Relaxed structures: HfNb3Co8Al4

In HfNb3Co8Al4, every Al atom was replaced by Cu or Ru. Each began in the structure of HfNb3Co8Al4, and the atoms and the lattice relaxed within its symmetry.

HfNb3Co8Al4 (Pm-3m), spin-polarized, relaxed in r2SCAN (GPAW):
{"group": "Pm-3m", "cell": {"a": 5.958}, "sites": [["Al", "1a", 0, 0, 0], ["Al", "3c", 0, 0.5, 0.5], ["Co", "8g", 0.2458, 0.2458, 0.2458], ["Hf", "1b", 0.5, 0.5, 0.5], ["Nb", "3d", 0, 0, 0.5]]}

HfNb3Co8Cu4 (Pm-3m), relaxed in r2SCAN (GPAW):
{"group": "Pm-3m", "cell": {"a": 5.831}, "sites": [["Co", "8g", 0.246, 0.246, 0.246], ["Cu", "1a", 0, 0, 0], ["Cu", "3c", 0, 0.5, 0.5], ["Hf", "1b", 0.5, 0.5, 0.5], ["Nb", "3d", 0, 0, 0.5]]}

HfNb3Co8Ru4 (Pm-3m), spin-polarized, unstable to distortion according to a learned potential, relaxed in r2SCAN (GPAW) (doubtful):
{"group": "Pm-3m", "cell": {"a": 6.049}, "sites": [["Co", "8g", 0.2465, 0.2465, 0.2465], ["Hf", "1b", 0.5, 0.5, 0.5], ["Nb", "3d", 0, 0, 0.5], ["Ru", "1a", 0, 0, 0], ["Ru", "3c", 0, 0.5, 0.5]]}

HfNb3Co8Cu4 (Pm-3m), held on the lattice of HfNb3Co8Al4, relaxed in PBEsol (Quantum ESPRESSO):
{"group": "Pm-3m", "cell": {"a": 5.906}, "sites": [["Co", "8g", 0.2455, 0.2455, 0.2455], ["Cu", "1a", 0, 0, 0], ["Cu", "3c", 0, 0.5, 0.5], ["Hf", "1b", 0.5, 0.5, 0.5], ["Nb", "3d", 0, 0, 0.5]]}

HfNb3Co8Cu4 (Pm-3m), held on the lattice of HfNb3Co8Al4, relaxed in r2SCAN (GPAW):
{"group": "Pm-3m", "cell": {"a": 5.958}, "sites": [["Co", "8g", 0.2452, 0.2452, 0.2452], ["Cu", "1a", 0, 0, 0], ["Cu", "3c", 0, 0.5, 0.5], ["Hf", "1b", 0.5, 0.5, 0.5], ["Nb", "3d", 0, 0, 0.5]]}
